Relaxed structures: Cu2ZnSnSe3Te

In Cu2ZnSnSe3Te, one Zn atom in 4 was replaced by Mg, In or Au. All runs used one cell of 32 atoms, in which the atoms and the lattice relaxed.

Mg substituting for Zn in Cu2ZnSnSe3Te (Cm), 1 in 4, relaxed in r2SCAN:
32
Lattice="-8.2635 0 -0.0098 4.1161 8.212 -5.8125 4.1161 -8.212 -5.8125" pbc="T T T"
Mg 2.159 0 -8.913
Sn 6.112 0 -8.787
Se -0.106 -4.096 -7.258
Se -0.106 4.096 -7.258
Te 4.189 -4.095 -7.187
Se 4.072 0 -7.197
Te 4.189 4.095 -7.187
Te 0.041 0 -7.135
Cu 4.087 -6.259 -5.833
Cu 0.016 -6.038 -5.83
Cu -0.012 -2.177 -5.792
Cu -4.138 -1.96 -5.793
Cu -4.138 1.96 -5.793
Cu -0.012 2.177 -5.792
Cu 0.016 6.038 -5.83
Cu 4.087 6.259 -5.833
Se -2.08 -6.126 -4.611
Se -2.08 6.126 -4.611
Se 2.059 -6.101 -4.527
Se 2.061 -2.117 -4.527
Se -2.07 -1.985 -4.523
Se -2.07 1.985 -4.523
Se 2.061 2.117 -4.527
Se 2.059 6.101 -4.527
Sn -2.155 -4.092 -3.007
Zn 2.135 -4.108 -3.028
Zn -1.998 0 -3.025
Sn 1.979 0 -2.993
Sn -2.155 4.092 -3.007
Zn 2.135 4.108 -3.028
Te -4.05 0 -1.363
Se -0.098 0 -1.431

Mg substituting for Zn in Cu2ZnSnSe3Te (Cm), 1 in 4, relaxed in PBEsol:
32
Lattice="-8.2075 0 -0.0106 4.0876 8.1757 -5.7549 4.0876 -8.1757 -5.7549" pbc="T T T"
Mg 2.147 0 -8.836
Sn 6.065 0 -8.696
Se -0.122 -4.077 -7.159
Se -0.122 4.077 -7.159
Te 4.168 -4.075 -7.099
Se 4.03 0 -7.089
Te 4.168 4.075 -7.099
Te 0.049 0 -7.041
Cu 4.056 -6.232 -5.779
Cu 0.02 -6.011 -5.774
Cu 0.02 6.011 -5.774
Cu 4.056 6.232 -5.779
Cu -0.009 -2.17 -5.732
Cu -4.106 -1.952 -5.732
Cu -4.106 1.952 -5.732
Cu -0.009 2.17 -5.732
Se -2.067 -6.102 -4.601
Se -2.067 6.102 -4.601
Se 2.046 -6.062 -4.501
Se 2.049 -2.122 -4.501
Se -2.052 -1.965 -4.497
Se -2.052 1.965 -4.497
Se 2.049 2.122 -4.501
Se 2.046 6.062 -4.501
Sn -2.146 -4.077 -2.978
Zn 2.122 -4.09 -2.998
Zn -1.984 0 -3
Sn 1.961 0 -2.964
Sn -2.146 4.077 -2.978
Zn 2.122 4.09 -2.998
Se -0.115 0 -1.392
Te -4.013 0 -1.333

In substituting for Zn in Cu2ZnSnSe3Te (Cm), 1 in 4, relaxed in r2SCAN:
32
Lattice="-8.2858 0 0.0097 4.141 8.2979 -5.8262 4.141 -8.2979 -5.8262" pbc="T T T"
Sn 6.12 0 -8.926
In 2.135 0 -8.848
Se -0.116 -4.132 -7.247
Te 4.261 -4.123 -7.196
Se -0.116 4.132 -7.247
Te 4.261 4.123 -7.196
Te -0.018 0 -7.082
Se 4.133 0 -7.139
Cu 4.122 -6.31 -5.882
Cu 0.038 -6.1 -5.864
Cu 0.038 6.1 -5.864
Cu 4.122 6.31 -5.882
Cu -0.004 -2.215 -5.784
Cu -4.145 -1.997 -5.766
Cu -4.145 1.997 -5.766
Cu -0.004 2.215 -5.784
Se -2.062 -6.196 -4.623
Se 2.095 -6.097 -4.582
Se 2.095 6.097 -4.582
Se -2.062 6.196 -4.623
Se 2.073 -2.155 -4.53
Se -2.064 -1.979 -4.514
Se -2.064 1.979 -4.514
Se 2.073 2.155 -4.53
Zn 2.153 -4.147 -3.054
Zn 2.153 4.147 -3.054
Sn -2.156 -4.101 -2.976
Zn -1.992 0 -3.008
Sn 1.99 0 -3.013
Sn -2.156 4.101 -2.976
Te -4.048 0 -1.351
Se -0.091 0 -1.42

In substituting for Zn in Cu2ZnSnSe3Te (Cm), 1 in 4, relaxed in PBEsol:
32
Lattice="-8.2271 0 0.0085 4.1108 8.2544 -5.7679 4.1108 -8.2544 -5.7679" pbc="T T T"
In 2.121 0 -8.762
Sn 6.071 0 -8.837
Se -0.133 -4.112 -7.15
Te 4.239 -4.104 -7.107
Se -0.133 4.112 -7.15
Te 4.239 4.104 -7.107
Te -0.022 0 -6.991
Se 4.104 0 -7.04
Cu 4.094 -6.281 -5.82
Cu 0.038 -6.069 -5.805
Cu 0.038 6.069 -5.805
Cu 4.094 6.281 -5.82
Cu -0.003 -2.205 -5.726
Cu -4.112 -1.987 -5.709
Cu -4.112 1.987 -5.709
Cu -0.003 2.205 -5.726
Se -2.046 -6.168 -4.606
Se 2.079 -6.059 -4.553
Se 2.079 6.059 -4.553
Se -2.046 6.168 -4.606
Se 2.061 -2.157 -4.508
Se -2.046 -1.957 -4.488
Se -2.046 1.957 -4.488
Se 2.061 2.157 -4.508
Zn 2.138 -4.124 -3.025
Zn -1.976 0 -2.981
Sn 1.971 0 -2.984
Zn 2.138 4.124 -3.025
Sn -2.145 -4.082 -2.947
Sn -2.145 4.082 -2.947
Se -0.106 0 -1.381
Te -4.01 0 -1.324

Au substituting for Zn in Cu2ZnSnSe3Te (Cm), 1 in 4, relaxed in r2SCAN:
32
Lattice="-8.2377 0 -0.0159 4.099 8.1864 -5.8204 4.099 -8.1864 -5.8204" pbc="T T T"
Au 2.102 0 -8.914
Sn 6.066 0 -8.756
Se -0.095 -4.065 -7.28
Se -0.095 4.065 -7.28
Te 4.162 -4.062 -7.197
Te 0.066 0 -7.16
Se 4.034 0 -7.174
Te 4.162 4.062 -7.197
Cu 4.067 -6.224 -5.844
Cu 0.001 -5.999 -5.848
Cu -0.014 -2.142 -5.808
Cu -4.116 -1.926 -5.794
Cu -4.116 1.926 -5.794
Cu -0.014 2.142 -5.808
Cu 0.001 5.999 -5.848
Cu 4.067 6.224 -5.844
Se -2.082 -6.135 -4.664
Se -2.082 6.135 -4.664
Se 2.039 -6.091 -4.524
Se 2.054 -2.115 -4.521
Se -2.056 -1.973 -4.527
Se -2.056 1.973 -4.527
Se 2.054 2.115 -4.521
Se 2.039 6.091 -4.524
Sn -2.141 -4.127 -3.055
Sn -2.141 4.127 -3.055
Zn -6.11 -4.112 -3.034
Zn -1.989 0 -3.032
Sn 1.976 0 -2.989
Zn -6.11 4.112 -3.034
Te -4.032 0 -1.362
Se -0.1 0 -1.425

Au substituting for Zn in Cu2ZnSnSe3Te (Cm), 1 in 4, relaxed in PBEsol:
32
Lattice="-8.1745 0 -0.015 4.0681 8.1446 -5.7663 4.0681 -8.1446 -5.7663" pbc="T T T"
Au 2.111 0 -8.833
Sn 6.013 0 -8.678
Se -0.11 -4.044 -7.185
Se -0.11 4.044 -7.185
Te 4.143 -4.041 -7.111
Te 0.083 0 -7.084
Se 3.981 0 -7.081
Te 4.143 4.041 -7.111
Cu 4.034 -6.194 -5.792
Cu 0 -5.97 -5.795
Cu -0.008 -2.133 -5.755
Cu -0.008 2.133 -5.755
Cu 0 5.97 -5.795
Cu 4.034 6.194 -5.792
Cu -4.083 -1.92 -5.731
Cu -4.083 1.92 -5.731
Se -2.067 -6.132 -4.633
Se -2.067 6.132 -4.633
Se 2.022 -6.046 -4.504
Se 2.04 -2.119 -4.499
Se -2.034 -1.95 -4.505
Se -2.034 1.95 -4.505
Se 2.04 2.119 -4.499
Se 2.022 6.046 -4.504
Zn -6.061 -4.091 -3.008
Sn -2.128 -4.108 -3.027
Zn -1.972 0 -3.007
Sn 1.955 0 -2.963
Zn -6.061 4.091 -3.008
Sn -2.128 4.108 -3.027
Se -0.117 0 -1.386
Te -3.99 0 -1.333
